Relaxed structures: Ti3FeN

In Ti3FeN, one N atom in 6 was replaced by P or S. All runs used one cell of 30 atoms, in which the atoms and the lattice relaxed.

Ti3FeN (Cmcm), relaxed in HSE06:
{"group": "Cmcm", "cell": {"a": 2.971, "b": 10.335, "c": 8.065}, "sites": [["Fe", "4c", 0, 0.2545, 0.75], ["N", "4a", 0, 0, 0], ["Ti", "4c", 0, 0.0625, 0.25], ["Ti", "8f", 0, 0.3672, 0.0629]]}

Ti3FeN (Cmcm), relaxed in HSE12:
{"group": "Cmcm", "cell": {"a": 2.968, "b": 10.321, "c": 8.056}, "sites": [["Fe", "4c", 0, 0.2544, 0.75], ["N", "4a", 0, 0, 0], ["Ti", "4c", 0, 0.0624, 0.25], ["Ti", "8f", 0, 0.3671, 0.0632]]}

P substituting for N in Ti3FeN (Cmcm), 1 in 6, relaxed in r2SCAN:
{"group": "C2/m", "cell": {"a": 10.374, "b": 9.154, "c": 8.221, "beta": 91.32}, "sites": [["Fe", "4i", 0.2496, 0, 0.2479], ["Fe", "8j", 0.2487, 0.1666, 0.7398], ["N", "2c", 0, 0, 0.5], ["N", "4g", 0, 0.3392, 0], ["N", "4h", 0, 0.3345, 0.5], ["P", "2a", 0, 0, 0], ["Ti", "4i", 0.0711, 0, 0.7321], ["Ti", "4i", 0.1325, 0.5, 0.4446], ["Ti", "4i", 0.1339, 0.5, 0.0635], ["Ti", "8j", 0.0647, 0.3364, 0.7497], ["Ti", "8j", 0.132, 0.1701, 0.4413], ["Ti", "8j", 0.1401, 0.1875, 0.0686]]}

P substituting for N in Ti3FeN (Cmcm), 1 in 6, relaxed in PBEsol:
{"group": "C2/m", "cell": {"a": 10.273, "b": 9.109, "c": 8.158, "beta": 91.27}, "sites": [["Fe", "4i", 0.2471, 0, 0.2471], ["Fe", "8j", 0.2495, 0.1663, 0.7406], ["N", "2c", 0, 0, 0.5], ["N", "4g", 0, 0.3392, 0], ["N", "4h", 0, 0.3345, 0.5], ["P", "2a", 0, 0, 0], ["Ti", "4i", 0.0716, 0, 0.7319], ["Ti", "4i", 0.1327, 0.5, 0.4467], ["Ti", "4i", 0.1344, 0.5, 0.0614], ["Ti", "8j", 0.0645, 0.3367, 0.7498], ["Ti", "8j", 0.1318, 0.17, 0.442], ["Ti", "8j", 0.1405, 0.1879, 0.0668]]}

P substituting for N in Ti3FeN (Cmcm), 1 in 6, relaxed in HSE06:
{"group": "C2/m", "cell": {"a": 10.323, "b": 9.102, "c": 8.216, "beta": 91.16}, "sites": [["Fe", "4i", 0.2495, 0, 0.2463], ["Fe", "8j", 0.2491, 0.1668, 0.7398], ["N", "2c", 0, 0, 0.5], ["N", "4g", 0, 0.3396, 0], ["N", "4h", 0, 0.3344, 0.5], ["P", "2a", 0, 0, 0], ["Ti", "4i", 0.0698, 0, 0.7319], ["Ti", "4i", 0.1316, 0.5, 0.4399], ["Ti", "4i", 0.1336, 0.5, 0.0659], ["Ti", "8j", 0.0653, 0.3361, 0.749], ["Ti", "8j", 0.1321, 0.1702, 0.4387], ["Ti", "8j", 0.139, 0.1872, 0.0716]]}

P substituting for N in Ti3FeN (Cmcm), 1 in 6, relaxed in HSE12:
{"group": "C2/m", "cell": {"a": 10.316, "b": 9.084, "c": 8.212, "beta": 91.08}, "sites": [["Fe", "4i", 0.2494, 0.5, 0.7533], ["Fe", "8j", 0.2489, 0.1669, 0.7396], ["N", "2c", 0, 0, 0.5], ["N", "4g", 0, 0.3396, 0], ["N", "4h", 0, 0.3343, 0.5], ["P", "2a", 0, 0, 0], ["Ti", "4i", 0.0691, 0, 0.732], ["Ti", "4i", 0.1314, 0.5, 0.4388], ["Ti", "4i", 0.1336, 0.5, 0.0662], ["Ti", "8j", 0.0649, 0.3353, 0.7489], ["Ti", "8j", 0.1324, 0.1701, 0.4386], ["Ti", "8j", 0.139, 0.1864, 0.0726]]}

S substituting for N in Ti3FeN (Cmcm), 1 in 6, relaxed in r2SCAN:
{"group": "C2/m", "cell": {"a": 10.447, "b": 9.077, "c": 8.199, "beta": 90.9}, "sites": [["Fe", "4i", 0.2443, 0.5, 0.7434], ["Fe", "8j", 0.2469, 0.1664, 0.7419], ["N", "2c", 0, 0, 0.5], ["N", "4g", 0, 0.3366, 0], ["N", "4h", 0, 0.3342, 0.5], ["S", "2a", 0, 0, 0], ["Ti", "4i", 0.0687, 0, 0.7343], ["Ti", "4i", 0.1321, 0.5, 0.0637], ["Ti", "4i", 0.1327, 0.5, 0.4452], ["Ti", "8j", 0.0629, 0.3343, 0.7503], ["Ti", "8j", 0.1323, 0.169, 0.4412], ["Ti", "8j", 0.1421, 0.1825, 0.0699]]}

S substituting for N in Ti3FeN (Cmcm), 1 in 6, relaxed in PBEsol:
{"group": "C2/m", "cell": {"a": 10.357, "b": 9.026, "c": 8.133, "beta": 90.94}, "sites": [["Fe", "4i", 0.2458, 0.5, 0.744], ["Fe", "8j", 0.2476, 0.1662, 0.7416], ["N", "2c", 0, 0, 0.5], ["N", "4g", 0, 0.3367, 0], ["N", "4h", 0, 0.3342, 0.5], ["S", "2a", 0, 0, 0], ["Ti", "4i", 0.069, 0, 0.7346], ["Ti", "4i", 0.1325, 0.5, 0.062], ["Ti", "4i", 0.1328, 0.5, 0.4471], ["Ti", "8j", 0.0627, 0.3348, 0.7504], ["Ti", "8j", 0.132, 0.169, 0.4425], ["Ti", "8j", 0.1418, 0.183, 0.068]]}

S substituting for N in Ti3FeN (Cmcm), 1 in 6, relaxed in HSE06:
{"group": "C2/m", "cell": {"a": 10.397, "b": 9.023, "c": 8.19, "beta": 90.78}, "sites": [["Fe", "4i", 0.245, 0.5, 0.742], ["Fe", "8j", 0.2476, 0.1667, 0.7431], ["N", "2c", 0, 0, 0.5], ["N", "4g", 0, 0.3362, 0], ["N", "4h", 0, 0.3342, 0.5], ["S", "2a", 0, 0, 0], ["Ti", "4i", 0.0677, 0, 0.7344], ["Ti", "4i", 0.1313, 0.5, 0.0675], ["Ti", "4i", 0.1322, 0.5, 0.4423], ["Ti", "8j", 0.0632, 0.3336, 0.75], ["Ti", "8j", 0.1321, 0.1688, 0.4385], ["Ti", "8j", 0.1419, 0.1817, 0.0731]]}

S substituting for N in Ti3FeN (Cmcm), 1 in 6, relaxed in HSE12:
{"group": "C2/m", "cell": {"a": 10.384, "b": 9.011, "c": 8.183, "beta": 90.77}, "sites": [["Fe", "4i", 0.2452, 0.5, 0.7418], ["Fe", "8j", 0.2475, 0.1666, 0.7432], ["N", "2c", 0, 0, 0.5], ["N", "4g", 0, 0.3361, 0], ["N", "4h", 0, 0.3342, 0.5], ["S", "2a", 0, 0, 0], ["Ti", "4i", 0.0672, 0, 0.7344], ["Ti", "4i", 0.1313, 0.5, 0.0684], ["Ti", "4i", 0.1323, 0.5, 0.4417], ["Ti", "8j", 0.063, 0.3334, 0.7499], ["Ti", "8j", 0.1322, 0.1687, 0.4381], ["Ti", "8j", 0.1417, 0.1816, 0.0738]]}
